Relaxed structures: Sn2STe

In Sn2STe, a fraction x of the Te atoms was replaced by Se. Every composition used one cell of 12 atoms with 3 of these sites, and the atoms and the lattice relaxed.

Sn2STe (Cm), relaxed in BLYP (VASP) (doubtful: it relaxed to a cell whose proportions differ from the given one's by over 8%):
{"group": "Cm", "cell": {"a": 8.617, "b": 4.405, "c": 7.577, "beta": 107.84}, "sites": [["S", "2a", 0.1854, 0.5, 0.2314], ["Sn", "2a", 0.0157, 0.5, 0.4829], ["Sn", "2a", 0.0242, 0, 0.026], ["Te", "2a", 0.2117, 0, 0.7387]]}

Sn2STe (Cm), relaxed in mBEEF (VASP):
{"group": "Cm", "cell": {"a": 7.818, "b": 4.275, "c": 7.379, "beta": 108.82}, "sites": [["S", "2a", 0.1984, 0.5, 0.2364], ["Sn", "2a", 0.0037, 0.5, 0.4798], ["Sn", "2a", 0.0135, 0, 0.0208], ["Te", "2a", 0.2214, 0, 0.742]]}

Sn2STe (Cm), relaxed in HSE06 (our DFT code):
{"group": "Cm", "cell": {"a": 7.873, "b": 4.293, "c": 7.342, "beta": 109.09}, "sites": [["S", "2a", 0.2014, 0.5, 0.2386], ["Sn", "2a", 0.0025, 0.5, 0.4735], ["Sn", "2a", 0.0155, 0, 0.0245], ["Te", "2a", 0.2175, 0, 0.7424]]}

Sn2STe (Cm), relaxed in PBE0 (VASP):
{"group": "Cm", "cell": {"a": 7.884, "b": 4.289, "c": 7.323, "beta": 109.03}, "sites": [["S", "2a", 0.2013, 0.5, 0.2385], ["Sn", "2a", 0.0027, 0.5, 0.4735], ["Sn", "2a", 0.0158, 0, 0.0247], ["Te", "2a", 0.2172, 0, 0.7423]]}

Sn6S3Te2Se (Cm), relaxed in BLYP (VASP) (doubtful: it relaxed to a cell whose proportions differ from the given one's by over 8%):
{"group": "Cm", "cell": {"a": 8.506, "b": 13.081, "c": 7.52, "beta": 107.74}, "sites": [["S", "2a", 0.1922, 0.5, 0.2419], ["S", "4b", 0.1872, 0.1662, 0.228], ["Se", "2a", 0.1976, 0, 0.727], ["Sn", "2a", 0.0149, 0.5, 0.486], ["Sn", "2a", 0.0271, 0, 0.0061], ["Sn", "4b", 0.016, 0.159, 0.4878], ["Sn", "4b", 0.0231, 0.3315, 0.0307], ["Te", "4b", 0.2134, 0.3307, 0.7415]]}

Sn6S3Te2Se (Cm), relaxed in r2SCAN (our DFT code):
{"group": "Cm", "cell": {"a": 7.757, "b": 12.773, "c": 7.304, "beta": 108.92}, "sites": [["S", "2a", 0.2179, 0.5, 0.2531], ["S", "4b", 0.198, 0.1744, 0.2332], ["Se", "2a", 0.2048, 0, 0.7256], ["Sn", "2a", 0.0057, 0.5, 0.4816], ["Sn", "2a", 0.021, 0, 0.0001], ["Sn", "4b", 0.0004, 0.1598, 0.4777], ["Sn", "4b", 0.0112, 0.3351, 0.0301], ["Te", "4b", 0.2212, 0.3331, 0.7473]]}

Sn6S3Te2Se (Cm), relaxed in HSE06 (our DFT code):
{"group": "Cm", "cell": {"a": 7.78, "b": 12.773, "c": 7.329, "beta": 108.83}, "sites": [["S", "2a", 0.2274, 0.5, 0.2633], ["S", "4b", 0.1932, 0.1784, 0.2338], ["Se", "2a", 0.2013, 0, 0.7171], ["Sn", "2a", 0.0137, 0.5, 0.4853], ["Sn", "2a", 0.0201, 0, 0.9886], ["Sn", "4b", 0.0113, 0.3363, 0.031], ["Sn", "4b", 0.4968, 0.3395, 0.4721], ["Te", "4b", 0.223, 0.3337, 0.7544]]}

Sn6S3TeSe2 (Cm), relaxed in BLYP (VASP) (doubtful: it relaxed to a cell whose proportions differ from the given one's by over 8%):
{"group": "Cm", "cell": {"a": 8.336, "b": 12.948, "c": 7.463, "beta": 107.66}, "sites": [["S", "2a", 0.0256, 0, 0.2236], ["S", "4b", 0.0253, 0.3336, 0.2371], ["Se", "4b", 0.0363, 0.1641, 0.7325], ["Sn", "2a", 0.3508, 0, 0.0334], ["Sn", "2a", 0.3528, 0.5, 0.4961], ["Sn", "4b", 0.3472, 0.1752, 0.4907], ["Sn", "4b", 0.3587, 0.3349, 0.0109], ["Te", "2a", 0.0469, 0.5, 0.7413]]}

Sn6S3TeSe2 (Cm), relaxed in r2SCAN (our DFT code):
{"group": "Cm", "cell": {"a": 7.645, "b": 12.635, "c": 7.245, "beta": 108.88}, "sites": [["S", "2a", 0.0342, 0, 0.2271], ["S", "4b", 0.0428, 0.3391, 0.2444], ["Se", "4b", 0.0447, 0.1668, 0.7361], ["Sn", "2a", 0.3372, 0.5, 0.4848], ["Sn", "2a", 0.3389, 0, 0.031], ["Sn", "4b", 0.3359, 0.1746, 0.4858], ["Sn", "4b", 0.3497, 0.3323, 0.008], ["Te", "2a", 0.0546, 0.5, 0.7455]]}

Sn6S3TeSe2 (Cm), relaxed in HSE06 (VASP):
{"group": "Cm", "cell": {"a": 7.721, "b": 12.659, "c": 7.257, "beta": 108.52}, "sites": [["S", "2a", 0.0228, 0, 0.2186], ["S", "4b", 0.0462, 0.3414, 0.2503], ["Se", "4b", 0.0409, 0.1679, 0.7329], ["Sn", "2a", 0.332, 0.5, 0.4784], ["Sn", "2a", 0.3456, 0, 0.0384], ["Sn", "4b", 0.3412, 0.1746, 0.4885], ["Sn", "4b", 0.349, 0.3332, 0.0033], ["Te", "2a", 0.056, 0.5, 0.7516]]}

Sn2SSe (Cm), relaxed in PBEsol (our DFT code):
{"group": "Cm", "cell": {"a": 7.159, "b": 4.134, "c": 7.152, "beta": 109.54}, "sites": [["S", "2a", 0.2326, 0.5, 0.2446], ["Se", "2a", 0.233, 0, 0.7446], ["Sn", "2a", 0.4821, 0, 0.4842], ["Sn", "2a", 0.4892, 0.5, 0.0056]]}

Sn2SSe (Cm), relaxed in BLYP (VASP) (doubtful: it relaxed to a cell whose proportions differ from the given one's by over 8%):
{"group": "Cm", "cell": {"a": 8.137, "b": 4.274, "c": 7.392, "beta": 107.88}, "sites": [["S", "2a", 0.1959, 0.5, 0.2332], ["Se", "2a", 0.2064, 0, 0.7358], ["Sn", "2a", 0.0156, 0.5, 0.4967], ["Sn", "2a", 0.0192, 0, 0.0133]]}

Sn2SSe (Cm), relaxed in r2SCAN (our DFT code) (doubtful: the cell's symmetry or starting geometry may have kept it from a lower structure):
{"group": "Cm", "cell": {"a": 7.312, "b": 4.144, "c": 7.316, "beta": 108.24}, "sites": [["S", "2a", 0.2175, 0.5, 0.2278], ["Se", "2a", 0.2211, 0, 0.731], ["Sn", "2a", 0.0026, 0, 0.0196], ["Sn", "2a", 0.4959, 0, 0.5006]]}

Sn2SSe (Cm), relaxed in mBEEF (VASP) (doubtful: the cell's symmetry or starting geometry may have kept it from a lower structure):
{"group": "Cm", "cell": {"a": 7.342, "b": 4.131, "c": 7.372, "beta": 107.63}, "sites": [["S", "2a", 0.2137, 0.5, 0.2243], ["Se", "2a", 0.2198, 0, 0.7296], ["Sn", "2a", 0.0042, 0, 0.0199], ["Sn", "2a", 0.4993, 0, 0.5052]]}

Sn2SSe (Cm), relaxed in HSE06 (our DFT code) (doubtful: the cell's symmetry or starting geometry may have kept it from a lower structure):
{"group": "Cm", "cell": {"a": 7.282, "b": 4.148, "c": 7.286, "beta": 108.47}, "sites": [["S", "2a", 0.2189, 0.5, 0.2287], ["Se", "2a", 0.2221, 0, 0.7319], ["Sn", "2a", 0.0014, 0, 0.019], ["Sn", "2a", 0.4946, 0, 0.4994]]}

Sn2SSe (Cm), relaxed in PBE0 (VASP) (doubtful: the cell's symmetry or starting geometry may have kept it from a lower structure):
{"group": "Cm", "cell": {"a": 7.267, "b": 4.138, "c": 7.288, "beta": 108.34}, "sites": [["S", "2a", 0.2189, 0.5, 0.2271], ["Se", "2a", 0.2221, 0, 0.7307], ["Sn", "2a", 0.0015, 0, 0.0203], ["Sn", "2a", 0.4946, 0, 0.5008]]}
